Pb2Nd2ZnW2O12 (R-3)

This crystal was modelled from Ba2La2ZnW2O12 (R-3) by replacing Ba by Pb, then replacing La by Nd.

Structure relaxed by PBEsol in the program VASP. Also run on that structure: the hybrid HSE06 (VASP).

Computing times, on virtual CPUs of a shared Intel Xeon server
Method | k-points | One run
PBEsol (VASP) | 4×4×4 | 6 min on 12 CPUs
r2SCAN (VASP) | 4×4×4 | 46 min on 12 CPUs
HSE06 (VASP) | 2×2×2 | 7.5 min on 16 CPUs
One run is the wall time to compute the 19-atom cell from scratch, at fixed geometry with those k-points, plus any analysis of its bands, orbitals and charges, which differs between methods.

Spin-orbit coupling is left out of the properties listed below, though the crystal holds Pb and W. PBEsol: Without U the 4f levels lie too near the Fermi level. HSE06: An open 4f shell can settle in one of several states. The spins were started parallel, and another order may lie lower.

The crystal is trigonal (R-3). Its primitive cell in extended XYZ format, in Å:
19
Lattice="2.8101 4.8673 0 -2.8101 4.8673 0 0 -3.2449 8.8322" pbc="T T T"
O -0.363 1.634 5.693
O 0.363 4.855 3.139
O -1.213 4.364 5.693
O 1.213 2.126 3.139
O 1.576 3.736 5.693
O -1.576 2.754 3.139
O -0.468 1.789 0.98
O 0.468 4.701 7.853
O -1.027 4.379 0.98
O 1.027 2.111 7.853
O 1.495 3.568 0.98
O -1.495 2.922 7.853
Zn 0 0 0
Pb 0 6.49 5.037
Pb 0 0 3.795
Nd 0 6.49 1.115
Nd 0 0 7.717
W 0 3.245 6.597
W 0 3.245 2.235

Property | Method and value
Band gap (eV) | PBEsol gives 0.41, HSE06 gives 3.85
Formation energy (eV/atom) | PBEsol gives −2.314
Spin moment per atom (μB) | PBEsol gives 0.32, HSE06 gives 0.32
Volume per atom (Å³) | PBEsol gives 12.72

In PBEsol the valence edge is mainly Nd f; the conduction edge is mainly Nd f.

At 0 K, the machine-learned potential MACE-MPA-0+D3(BJ) finds no imaginary vibration in a supercell of 76 atoms.